Relaxed structures: ZnGa2Se4

In ZnGa2Se4, one Zn atom in 5 was replaced by Cd or Bi. All runs used one cell of 35 atoms, in which the atoms and the lattice relaxed.

ZnGa2Se4 (I-4), relaxed in HSE06:
{"group": "I-4", "cell": {"a": 5.596, "c": 10.953}, "sites": [["Ga", "2b", 0, 0, 0.5], ["Ga", "2c", 0, 0.5, 0.25], ["Se", "8g", 0.2366, 0.7452, 0.6322], ["Zn", "2a", 0, 0, 0]]}

Cd substituting for Zn in ZnGa2Se4 (I-4), 1 in 5, relaxed in HSE06:
{"group": "I-4", "cell": {"a": 12.603, "c": 10.955}, "sites": [["Cd", "2a", 0, 0, 0], ["Ga", "2b", 0, 0, 0.5], ["Ga", "2d", 0, 0.5, 0.75], ["Ga", "8g", 0.0995, 0.3028, 0.9981], ["Ga", "8g", 0.1021, 0.7986, 0.2518], ["Se", "8g", 0.0464, 0.6468, 0.1318], ["Se", "8g", 0.0469, 0.1633, 0.8589], ["Se", "8g", 0.0512, 0.654, 0.6311], ["Se", "8g", 0.0523, 0.1458, 0.3679], ["Se", "8g", 0.2431, 0.2456, 0.1294], ["Zn", "8g", 0.1019, 0.2993, 0.499]]}

Cd substituting for Zn in ZnGa2Se4 (I-4), 1 in 5, relaxed in PBEsol:
{"group": "I-4", "cell": {"a": 12.392, "c": 10.874}, "sites": [["Cd", "2a", 0, 0, 0], ["Ga", "2b", 0, 0, 0.5], ["Ga", "2d", 0, 0.5, 0.75], ["Ga", "8g", 0.0992, 0.3027, 0.9982], ["Ga", "8g", 0.1023, 0.7986, 0.2519], ["Se", "8g", 0.0421, 0.164, 0.8561], ["Se", "8g", 0.0462, 0.642, 0.1343], ["Se", "8g", 0.0515, 0.6586, 0.633], ["Se", "8g", 0.057, 0.1455, 0.3657], ["Se", "8g", 0.2407, 0.7573, 0.8686], ["Zn", "8g", 0.102, 0.2993, 0.4989]]}

Cd substituting for Zn in ZnGa2Se4 (I-4), 1 in 5, relaxed in r2SCAN:
{"group": "I-4", "cell": {"a": 12.539, "c": 10.94}, "sites": [["Cd", "2a", 0, 0, 0], ["Ga", "2b", 0, 0, 0.5], ["Ga", "2d", 0, 0.5, 0.75], ["Ga", "8g", 0.0994, 0.3029, 0.9981], ["Ga", "8g", 0.1023, 0.7985, 0.2519], ["Se", "8g", 0.0461, 0.1637, 0.8582], ["Se", "8g", 0.0468, 0.6458, 0.1321], ["Se", "8g", 0.0508, 0.6549, 0.6309], ["Se", "8g", 0.0532, 0.1461, 0.3678], ["Se", "8g", 0.2432, 0.2445, 0.1293], ["Zn", "8g", 0.102, 0.2993, 0.4989]]}

Bi substituting for Zn in ZnGa2Se4 (I-4), 1 in 5, spin-polarized, relaxed in HSE06:
{"group": "I-4", "cell": {"a": 12.911, "c": 10.757}, "sites": [["Bi", "2a", 0, 0, 0], ["Ga", "2b", 0, 0, 0.5], ["Ga", "2d", 0, 0.5, 0.75], ["Ga", "8g", 0.1016, 0.315, 0.0002], ["Ga", "8g", 0.103, 0.8001, 0.25], ["Se", "8g", 0.0414, 0.6536, 0.6294], ["Se", "8g", 0.0489, 0.649, 0.1331], ["Se", "8g", 0.0494, 0.1438, 0.3651], ["Se", "8g", 0.0531, 0.1797, 0.8587], ["Se", "8g", 0.2417, 0.2512, 0.128], ["Zn", "8g", 0.1068, 0.2963, 0.4953]]}

Bi substituting for Zn in ZnGa2Se4 (I-4), 1 in 5, spin-polarized, relaxed in PBEsol:
{"group": "I-4", "cell": {"a": 12.66, "c": 10.726}, "sites": [["Bi", "2a", 0, 0, 0], ["Ga", "2b", 0, 0, 0.5], ["Ga", "2d", 0, 0.5, 0.75], ["Ga", "8g", 0.1003, 0.3141, 0.9996], ["Ga", "8g", 0.1032, 0.7989, 0.2519], ["Se", "8g", 0.0422, 0.6585, 0.632], ["Se", "8g", 0.0476, 0.1798, 0.8523], ["Se", "8g", 0.0493, 0.644, 0.1356], ["Se", "8g", 0.0543, 0.144, 0.3632], ["Se", "8g", 0.2405, 0.2452, 0.1293], ["Zn", "8g", 0.1068, 0.2961, 0.4957]]}

Bi substituting for Zn in ZnGa2Se4 (I-4), 1 in 5, spin-polarized, relaxed in r2SCAN:
{"group": "I-4", "cell": {"a": 12.84, "c": 10.751}, "sites": [["Bi", "2a", 0, 0, 0], ["Ga", "2b", 0, 0, 0.5], ["Ga", "2d", 0, 0.5, 0.75], ["Ga", "8g", 0.1013, 0.3151, 0.0001], ["Ga", "8g", 0.1035, 0.7999, 0.2506], ["Se", "8g", 0.0409, 0.6545, 0.6291], ["Se", "8g", 0.0495, 0.6481, 0.1336], ["Se", "8g", 0.0503, 0.1441, 0.3649], ["Se", "8g", 0.0521, 0.1804, 0.8573], ["Se", "8g", 0.2416, 0.2497, 0.1276], ["Zn", "8g", 0.107, 0.2961, 0.495]]}
